Relaxed structures: BaNbO3

Biaxial strain was applied to BaNbO3 in the (001) plane. Positive strain is tensile. Indices refer to the conventional cell of the ordered crystal (Pm-3m). The atoms and the rest of the lattice relaxed, so that the only stress is the imposed one.

BaNbO3 (Pm-3m), -1% biaxial strain in the (001) plane, relaxed in PBEsol (Quantum ESPRESSO):
{"group": "P4/mmm", "cell": {"a": 4.038, "c": 4.103}, "sites": [["Ba", "1d", 0.5, 0.5, 0.5], ["Nb", "1a", 0, 0, 0], ["O", "1b", 0, 0, 0.5], ["O", "2f", 0, 0.5, 0]]}

BaNbO3 (Pm-3m), -2% biaxial strain in the (001) plane, relaxed in PBEsol (Quantum ESPRESSO):
{"group": "P4/mmm", "cell": {"a": 3.998, "c": 4.129}, "sites": [["Ba", "1d", 0.5, 0.5, 0.5], ["Nb", "1a", 0, 0, 0], ["O", "1b", 0, 0, 0.5], ["O", "2f", 0, 0.5, 0]]}

BaNbO3 (Pm-3m), -3% biaxial strain in the (001) plane, relaxed in PBEsol (Quantum ESPRESSO):
{"group": "P4/mmm", "cell": {"a": 3.957, "c": 4.156}, "sites": [["Ba", "1d", 0.5, 0.5, 0.5], ["Nb", "1a", 0, 0, 0], ["O", "1b", 0, 0, 0.5], ["O", "2f", 0, 0.5, 0]]}

BaNbO3 (Pm-3m), -3% biaxial strain in the (001) plane, other dimensions held, relaxed in PBEsol (Quantum ESPRESSO):
{"group": "P4/mmm", "cell": {"a": 3.957, "c": 4.079}, "sites": [["Ba", "1d", 0.5, 0.5, 0.5], ["Nb", "1a", 0, 0, 0], ["O", "1b", 0, 0, 0.5], ["O", "2f", 0, 0.5, 0]]}
